Relaxed structures: Ge3Si3N8

In Ge3Si3N8, every Si atom was replaced by Sn or Hf. Each began in the structure of Ge3Si3N8, and the atoms and the lattice relaxed within its symmetry.

Ge3Hf3N8 (P-6), relaxed in PBE (GPAW):
{"group": "P-6", "cell": {"a": 8.616, "c": 3.289}, "sites": [["Ge", "3k", 0.1741, 0.4196, 0.5], ["Hf", "3j", 0.3976, 0.2356, 0], ["N", "1d", "1/3", "2/3", 0.5], ["N", "1e", "2/3", "1/3", 0], ["N", "3j", 0.0381, 0.3492, 0], ["N", "3k", 0.3137, 0.3096, 0.5]]}
